Computed properties of Zr3Ru3SiGe2 (P-6)

This crystal was built from ZrRuSi (P-62m) by replacing 66.7% of the Si by Ge in an ordered pattern.

The geometry is from r2SCAN (our DFT code, 500 eV cutoff) under symmetry constraints. Values from the hybrid HSE06 (our DFT code) and PBEsol (our DFT code) follow a separate relaxation.

Computing times, on virtual CPUs of a shared AMD EPYC server
Method | k-points | One run
r2SCAN (our DFT code) | 5×5×8 | 46 s on 1 CPU
r2SCAN (VASP) | 5×5×8 | not given
PBEsol (our DFT code) | 5×5×8 | 26 s on 1 CPU
MS1 (VASP) | 5×5×8 | not given
r2SCAN+SOC (our DFT code) | 5×5×8 | 97 s on 1 CPU
HSE06 (our DFT code) | 5×5×8 | 68 s on 4 CPUs
PBEsol+DMFT (w2dynamics) | 10×6×6 | not given
One run is the wall time to compute the 9-atom cell from scratch, at fixed geometry with those k-points, plus any analysis of its bands, orbitals and charges, which differs between methods. DMFT's k-points and times are for primitive cells, which can have fewer atoms, and one run covers its bands and all the iterations of its loop.

A machine-learned potential finds that this structure, once disturbed, distorts and gains at least 11 meV per atom. HSE06 tends to make a metal's bands too wide and its moments too large, so a GGA is often nearer to measurement. The density of states is a broadened average over interpolated bands, and can be 20% or more from the value at the Fermi level itself.

Formation energy (eV/atom): r2SCAN gives −0.877, HSE06 gives −0.977, PBEsol gives −0.862
Volume per atom (Å³): r2SCAN gives 16.35, HSE06 gives 16.15, PBEsol gives 16.03
Bulk modulus (GPa): PBEsol gives 200
Density of states within 0.4 eV of E_F (states/eV per atom): r2SCAN gives 0.42, HSE06 gives 0.33, PBEsol gives 0.47

It has no band gap in r2SCAN, and the states at the Fermi level are mainly Ru d and Zr d. It has none in HSE06 either. Dynamical mean-field theory (PBEsol+DMFT in w2dynamics; U = 4.7 eV and J = 0.62 eV on Ru d) describes the paramagnet at 600 K. Such results depend on U and J. The paramagnet is a Fermi liquid. It has a mass enhancement of 1.1 and no large unscreened d moment.

At 0 K, PBEsol finds no imaginary vibration at the zone centre, though the machine-learned potential SevenNet-l3i5 finds it unstable, with imaginary vibration in a supercell of 72 atoms (down to 46i cm⁻¹).

The crystal is hexagonal (P-6). Its primitive cell in JSON:
{"lattice_angstrom": [[6.7114, 0.0, 0.0], [-3.3557, 5.8123, 0.0], [0.0, 0.0, 3.7721]], "species": ["Ge", "Ge", "Si", "Zr", "Zr", "Zr", "Ru", "Ru", "Ru"], "fractional": [[0.0, 0.0, 0.0], [0.3333, 0.6667, 0.5], [0.6667, 0.3333, 0.5], [0.9945, 0.579, 0.0], [0.5845, 0.0055, 0.0], [0.421, 0.4155, 0.0], [0.9923, 0.2428, 0.5], [0.2505, 0.0077, 0.5], [0.7572, 0.7495, 0.5]]}